Orthorhombic TiSnGe2O8 from first principles

TiSnGe2O8 was modelled from HfSnGe2O8 (Imm2; itself made from SnO2 by substitution) by replacing Hf by Ti.

How was it computed?
r2SCAN: meta-GGA DFT (our DFT code), gave the structure
HSE06: hybrid DFT (our DFT code), at the r2SCAN geometry

Computing times, on virtual CPUs of a shared AMD EPYC server
Method | k-points | One run
r2SCAN (our DFT code) | 6×6×6 | 76 s on 1 CPU
mBJ (VASP) | 6×6×6 | not given
TASK (VASP) | 6×6×6 | not given
HSE06 (our DFT code) | 3×3×3 | 47 s on 1 CPU
HSEsol (VASP) | 3×3×3 | not given
One run is the wall time to compute the 12-atom cell from scratch, at fixed geometry with those k-points, plus any analysis of its bands, orbitals and charges, which differs between methods.

For the thermal conductivity, force constants were fitted to randomly displaced supercells, with k-meshes of their own, for the phonons' Boltzmann equation with three-phonon, four-phonon and isotope scattering. The crystal is perfect, ordered and at its 0 K volume, and conduction and scattering by electrons are left out. With r2SCAN or PBEsol, half of about 90 measured crystals came within a fifth and nine in ten within a factor of 2, not counting the softest and most anharmonic, for which no value is given. Heat that tunnels between modes is added, by Wigner's formula. A random alloy can conduct several times less than an ordered one, and tens of times less if its masses differ widely. A learned potential lacks long-range dipole forces, and is typically 10 to 25% from DFT.

Where are the atoms?
The crystal is orthorhombic (Imm2). Its primitive cell in extended XYZ format, in Å:
12
Lattice="-3.2256 3.2006 2.9906 3.2256 -3.2006 2.9906 3.2256 3.2006 -2.9906" pbc="T T T"
O 0 1.267 1.399
O 3.226 1.934 -1.591
O -1.239 3.201 2.941
O 1.239 3.201 2.941
O 0 1.262 4.601
O 3.226 1.939 1.61
O 2.018 0 3.032
O 1.207 3.201 0.042
Ge 0 3.201 1.475
Ge 0 0 5.972
Sn 0 0 3.001
Ti 3.226 0 1.492

What is known of its stability?
At 0 K, r2SCAN finds no imaginary vibration at the zone centre.

What does the calculation predict?
Property | Method and value
Band gap (eV) | r2SCAN gives 2.18, HSE06 gives 3.49
Formation energy (eV/atom) | r2SCAN gives −2.156
Volume per atom (Å³) | r2SCAN gives 10.29
Mean lattice thermal conductivity at 300 K (W/(m K)) | r2SCAN gives 12.0

In r2SCAN the gap is direct; the valence edge is mainly O p.